Relaxed structures: Ta2MoMn

In Ta2MoMn, one Ta atom in 16 was replaced by V, Zr or Nb. All runs used one cell of 32 atoms, in which the atoms and the lattice relaxed.

Ta2MoMn (P4/mmm), relaxed in r2SCAN+SOC:
{"group": "P4/mmm", "cell": {"a": 3.135, "c": 6.281}, "sites": [["Mn", "1d", 0.5, 0.5, 0.5], ["Mo", "1c", 0.5, 0.5, 0], ["Ta", "2g", 0, 0, 0.2594]]}

Ta2MoMn (P4/mmm), relaxed in HSE06:
{"group": "P4/mmm", "cell": {"a": 3.126, "c": 6.299}, "sites": [["Mn", "1d", 0.5, 0.5, 0.5], ["Mo", "1c", 0.5, 0.5, 0], ["Ta", "2g", 0, 0, 0.2604]]}

V substituting for Ta in Ta2MoMn (P4/mmm), 1 in 16, relaxed in r2SCAN:
{"group": "I4mm", "cell": {"a": 8.845, "c": 12.527}, "sites": [["Mn", "8d", 0, 0.2476, 0.2489], ["Mn", "8d", 0, 0.2503, 0.7502], ["Mo", "8d", 0, 0.2469, 0.0017], ["Mo", "8d", 0, 0.2504, 0.4998], ["Ta", "2a", 0, 0, 0.3671], ["Ta", "2a", 0, 0, 0.6289], ["Ta", "2a", 0, 0, 0.8701], ["Ta", "4b", 0, 0.5, 0.1299], ["Ta", "4b", 0, 0.5, 0.3708], ["Ta", "8c", 0.2487, 0.2487, 0.1301], ["Ta", "8c", 0.2499, 0.2499, 0.8706], ["V", "2a", 0, 0, 0.1271]]}

V substituting for Ta in Ta2MoMn (P4/mmm), 1 in 16, relaxed in PBEsol:
{"group": "I4mm", "cell": {"a": 8.795, "c": 12.434}, "sites": [["Mn", "8d", 0, 0.2474, 0.7511], ["Mn", "8d", 0, 0.2503, 0.2498], ["Mo", "8d", 0, 0.247, 0.9983], ["Mo", "8d", 0, 0.2503, 0.5002], ["Ta", "2a", 0, 0, 0.1294], ["Ta", "2a", 0, 0, 0.3713], ["Ta", "2a", 0, 0, 0.6327], ["Ta", "4b", 0, 0.5, 0.1288], ["Ta", "4b", 0, 0.5, 0.3703], ["Ta", "8c", 0.2486, 0.2486, 0.8702], ["Ta", "8c", 0.2499, 0.2499, 0.1292], ["V", "2a", 0, 0, 0.8735]]}

V substituting for Ta in Ta2MoMn (P4/mmm), 1 in 16, relaxed in r2SCAN+SOC:
{"group": "I4mm", "cell": {"a": 8.842, "c": 12.526}, "sites": [["Mn", "8d", 0, 0.2477, 0.2489], ["Mn", "8d", 0, 0.2503, 0.7502], ["Mo", "8d", 0, 0.2469, 0.0017], ["Mo", "8d", 0, 0.2503, 0.4998], ["Ta", "2a", 0, 0, 0.367], ["Ta", "2a", 0, 0, 0.6289], ["Ta", "2a", 0, 0, 0.8699], ["Ta", "4b", 0, 0.5, 0.13], ["Ta", "4b", 0, 0.5, 0.3708], ["Ta", "8c", 0.2487, 0.2487, 0.1302], ["Ta", "8c", 0.2499, 0.2499, 0.8705], ["V", "2a", 0, 0, 0.1271]]}

V substituting for Ta in Ta2MoMn (P4/mmm), 1 in 16, relaxed in HSE06:
{"group": "I4mm", "cell": {"a": 8.814, "c": 12.56}, "sites": [["Mn", "8d", 0, 0.2476, 0.2489], ["Mn", "8d", 0, 0.2503, 0.7502], ["Mo", "8d", 0, 0.2459, 0.0019], ["Mo", "8d", 0, 0.2506, 0.4997], ["Ta", "2a", 0, 0, 0.3661], ["Ta", "2a", 0, 0, 0.6288], ["Ta", "2a", 0, 0, 0.8686], ["Ta", "4b", 0, 0.5, 0.1305], ["Ta", "4b", 0, 0.5, 0.3704], ["Ta", "8c", 0.2486, 0.2486, 0.1308], ["Ta", "8c", 0.2499, 0.2499, 0.8701], ["V", "2a", 0, 0, 0.1278]]}

Zr substituting for Ta in Ta2MoMn (P4/mmm), 1 in 16, relaxed in r2SCAN:
{"group": "I4mm", "cell": {"a": 8.89, "c": 12.593}, "sites": [["Mn", "8d", 0, 0.2493, 0.7497], ["Mn", "8d", 0, 0.2546, 0.2516], ["Mo", "8d", 0, 0.2496, 0.5002], ["Mo", "8d", 0, 0.252, 0.9986], ["Ta", "2a", 0, 0, 0.3722], ["Ta", "2a", 0, 0, 0.63], ["Ta", "2a", 0, 0, 0.8696], ["Ta", "4b", 0, 0.5, 0.1295], ["Ta", "4b", 0, 0.5, 0.37], ["Ta", "8c", 0.2488, 0.2488, 0.6294], ["Ta", "8c", 0.2499, 0.2499, 0.37], ["Zr", "2a", 0, 0, 0.1311]]}

Zr substituting for Ta in Ta2MoMn (P4/mmm), 1 in 16, relaxed in PBEsol:
{"group": "I4mm", "cell": {"a": 8.837, "c": 12.5}, "sites": [["Mn", "8d", 0, 0.2493, 0.7497], ["Mn", "8d", 0, 0.2543, 0.2515], ["Mo", "8d", 0, 0.2497, 0.5002], ["Mo", "8d", 0, 0.2518, 0.9988], ["Ta", "2a", 0, 0, 0.3724], ["Ta", "2a", 0, 0, 0.6296], ["Ta", "2a", 0, 0, 0.8698], ["Ta", "4b", 0, 0.5, 0.1293], ["Ta", "4b", 0, 0.5, 0.3704], ["Ta", "8c", 0.2488, 0.2488, 0.6291], ["Ta", "8c", 0.2499, 0.2499, 0.3703], ["Zr", "2a", 0, 0, 0.1308]]}

Zr substituting for Ta in Ta2MoMn (P4/mmm), 1 in 16, relaxed in r2SCAN+SOC:
{"group": "I4mm", "cell": {"a": 8.886, "c": 12.595}, "sites": [["Mn", "8d", 0, 0.2493, 0.7497], ["Mn", "8d", 0, 0.2546, 0.2516], ["Mo", "8d", 0, 0.2496, 0.5002], ["Mo", "8d", 0, 0.252, 0.9986], ["Ta", "2a", 0, 0, 0.3722], ["Ta", "2a", 0, 0, 0.63], ["Ta", "2a", 0, 0, 0.8694], ["Ta", "4b", 0, 0.5, 0.1296], ["Ta", "4b", 0, 0.5, 0.37], ["Ta", "8c", 0.2488, 0.2488, 0.6295], ["Ta", "8c", 0.2499, 0.2499, 0.3699], ["Zr", "2a", 0, 0, 0.1311]]}

Zr substituting for Ta in Ta2MoMn (P4/mmm), 1 in 16, relaxed in HSE06:
{"group": "I4mm", "cell": {"a": 8.86, "c": 12.629}, "sites": [["Mn", "8d", 0, 0.2493, 0.7497], ["Mn", "8d", 0, 0.2543, 0.2515], ["Mo", "8d", 0, 0.2495, 0.5003], ["Mo", "8d", 0, 0.2522, 0.9986], ["Ta", "2a", 0, 0, 0.372], ["Ta", "2a", 0, 0, 0.6311], ["Ta", "2a", 0, 0, 0.8695], ["Ta", "4b", 0, 0.5, 0.1299], ["Ta", "4b", 0, 0.5, 0.369], ["Ta", "8c", 0.2489, 0.2489, 0.63], ["Ta", "8c", 0.2499, 0.2499, 0.3693], ["Zr", "2a", 0, 0, 0.1318]]}

Nb substituting for Ta in Ta2MoMn (P4/mmm), 1 in 16, relaxed in r2SCAN:
{"group": "I4mm", "cell": {"a": 8.873, "c": 12.562}, "sites": [["Mn", "8d", 0, 0.25, 0.75], ["Mn", "8d", 0, 0.2504, 0.2501], ["Mo", "8d", 0, 0.2497, 0.0001], ["Mo", "8d", 0, 0.2501, 0.4999], ["Nb", "2a", 0, 0, 0.1289], ["Ta", "2a", 0, 0, 0.3704], ["Ta", "2a", 0, 0, 0.6294], ["Ta", "2a", 0, 0, 0.8698], ["Ta", "4b", 0, 0.5, 0.1297], ["Ta", "4b", 0, 0.5, 0.3705], ["Ta", "8c", 0.2495, 0.2495, 0.6297], ["Ta", "8c", 0.25, 0.25, 0.3704]]}

Nb substituting for Ta in Ta2MoMn (P4/mmm), 1 in 16, relaxed in PBEsol:
{"group": "I4mm", "cell": {"a": 8.822, "c": 12.469}, "sites": [["Mn", "8d", 0, 0.25, 0.25], ["Mn", "8d", 0, 0.2503, 0.75], ["Mo", "8d", 0, 0.2497, 0.9999], ["Mo", "8d", 0, 0.2501, 0.5001], ["Nb", "2a", 0, 0, 0.8713], ["Ta", "2a", 0, 0, 0.1298], ["Ta", "2a", 0, 0, 0.3708], ["Ta", "2a", 0, 0, 0.6294], ["Ta", "4b", 0, 0.5, 0.1292], ["Ta", "4b", 0, 0.5, 0.3706], ["Ta", "8c", 0.2496, 0.2496, 0.3706], ["Ta", "8c", 0.25, 0.25, 0.6293]]}

Nb substituting for Ta in Ta2MoMn (P4/mmm), 1 in 16, relaxed in r2SCAN+SOC:
{"group": "I4mm", "cell": {"a": 8.87, "c": 12.561}, "sites": [["Mn", "8d", 0, 0.25, 0.75], ["Mn", "8d", 0, 0.2505, 0.2501], ["Mo", "8d", 0, 0.2498, 0.0001], ["Mo", "8d", 0, 0.2501, 0.4999], ["Nb", "2a", 0, 0, 0.129], ["Ta", "2a", 0, 0, 0.3704], ["Ta", "2a", 0, 0, 0.6294], ["Ta", "2a", 0, 0, 0.8697], ["Ta", "4b", 0, 0.5, 0.1298], ["Ta", "4b", 0, 0.5, 0.3705], ["Ta", "8c", 0.2495, 0.2495, 0.6298], ["Ta", "8c", 0.25, 0.25, 0.3704]]}

Nb substituting for Ta in Ta2MoMn (P4/mmm), 1 in 16, relaxed in HSE06:
{"group": "I4mm", "cell": {"a": 8.842, "c": 12.593}, "sites": [["Mn", "8d", 0, 0.25, 0.75], ["Mn", "8d", 0, 0.2503, 0.25], ["Mo", "8d", 0, 0.2495, 0.0002], ["Mo", "8d", 0, 0.2501, 0.4999], ["Nb", "2a", 0, 0, 0.1291], ["Ta", "2a", 0, 0, 0.3696], ["Ta", "2a", 0, 0, 0.6298], ["Ta", "2a", 0, 0, 0.8692], ["Ta", "4b", 0, 0.5, 0.1304], ["Ta", "4b", 0, 0.5, 0.3701], ["Ta", "8c", 0.2495, 0.2495, 0.6303], ["Ta", "8c", 0.2499, 0.2499, 0.3699]]}
